Relaxed structures: Sn2Sb2Te5

The Sn and Sb atoms of Sn2Sb2Te5 were arranged in different patterns on the sites that they share. All patterns used one cell of 18 atoms with 8 of these sites, and the atoms and the lattice relaxed.

Sn2Sb2Te5 (P1), relaxed in PBEsol (VASP):
18
Lattice="-0.0145 3.0883 -6.8772 -6.8597 -3.0804 -0.0028 -6.8507 6.1651 6.8657" pbc="T T T"
Te -4.097 3.082 -5.51
Te -8.25 3.09 -4.029
Sb -1.279 3.092 -4.028
Sb -5.387 3.091 -2.854
Te -5.46 0.006 -2.762
Te -5.462 6.173 -2.766
Te -2.744 3.105 -1.442
Te -0.06 -0.009 -0.042
Te -6.923 3.078 -0.049
Sn -6.969 -0.006 0.116
Sn -6.972 6.161 0.112
Sn -4.222 3.08 1.259
Sn -11.084 6.167 1.252
Te -10.945 3.081 1.36
Sb -8.127 3.091 2.842
Te -8.238 6.168 2.844
Sb -12.235 3.089 4.016
Te -9.592 3.103 5.428

Sn2Sb2Te5 (P-1), relaxed in PBEsol (VASP):
{"group": "P-1", "cell": {"a": 6.178, "b": 7.51, "c": 7.522, "alpha": 80.98, "beta": 65.78, "gamma": 65.73}, "sites": [["Sb", "2i", 0.3017, 0.6095, 0.788], ["Sn", "2i", 0.0816, 0.2178, 0.6188], ["Te", "1a", 0, 0, 0], ["Te", "2i", 0.2133, 0.3836, 0.1881], ["Te", "2i", 0.4024, 0.7961, 0.3992]]}

Sn2Sb2Te5 (P-1), P-1 order with 39% unlike pairs, relaxed in PBEsol (VASP):
{"group": "P-1", "cell": {"a": 7.534, "b": 7.538, "c": 11.511, "alpha": 71.07, "beta": 70.91, "gamma": 80.52}, "sites": [["Sb", "2i", 0.2345, 0.5623, 0.6549], ["Sb", "2i", 0.2585, 0.1605, 0.4554], ["Sn", "2i", 0.2442, 0.3412, 0.0408], ["Sn", "2i", 0.2655, 0.936, 0.8535], ["Te", "1d", 0.5, 0, 0], ["Te", "1g", 0, 0.5, 0.5], ["Te", "2i", 0.0019, 0.099, 0.3023], ["Te", "2i", 0.002, 0.7014, 0.1058], ["Te", "2i", 0.4937, 0.8022, 0.4004], ["Te", "2i", 0.4939, 0.4093, 0.2054]]}
